Relaxed structures: InBAs2

Films of InBAs2 with (11-20) faces were cut to different thicknesses. Each has the bulk's composition, and bare surfaces. Indices refer to the conventional cell of the ordered crystal (P3m1). The in-plane lattice was held at the bulk's, and all atoms relaxed.

The (11-20) surface of InBAs2 (P3m1), 3.8 Å film, relaxed in PBEsol (GPAW):
8
Lattice="6.5717 0 0 0 6.5208 0 0 0 14.8824" pbc="T T F"
As 4.604 5.267 6.035
As 0.646 3.407 6.78
B 6.333 5.203 7.083
In 3.203 3.512 7.306
In 3.203 0.251 7.577
B 6.333 1.942 7.799
As 0.646 0.147 8.102
As 4.604 2.007 8.848

The (11-20) surface of InBAs2 (P3m1), 5.6 Å film, relaxed in PBEsol (GPAW):
12
Lattice="6.5717 0 0 0 6.5208 0 0 0 16.7648" pbc="T T F"
As 4.676 5.579 6.146
As 0.469 3.247 6.564
In 3.109 3.553 6.651
B 6.356 5.114 7.164
As 0.673 0.04 8.382
As 4.499 2.126 8.382
B 0.017 2.192 8.382
In 3.38 6.301 8.382
B 6.356 5.114 9.601
In 3.109 3.553 10.114
As 0.469 3.247 10.201
As 4.676 5.579 10.619

The (11-20) surface of InBAs2 (P3m1), 7.5 Å film, relaxed in PBEsol (GPAW):
16
Lattice="6.5717 0 0 0 6.5208 0 0 0 18.6473" pbc="T T F"
As 4.654 5.556 5.964
As 0.52 3.259 6.727
In 3.16 3.581 6.71
B 6.301 5.148 7.063
In 3.301 6.424 8.087
As 4.463 2.173 8.427
As 0.608 6.5 8.389
B 6.566 2.137 8.478
As 4.463 5.433 10.22
B 6.566 5.398 10.17
As 0.608 3.239 10.258
In 3.301 3.164 10.56
B 6.301 1.887 11.585
In 3.16 0.321 11.937
As 0.52 6.519 11.92
As 4.654 2.295 12.683
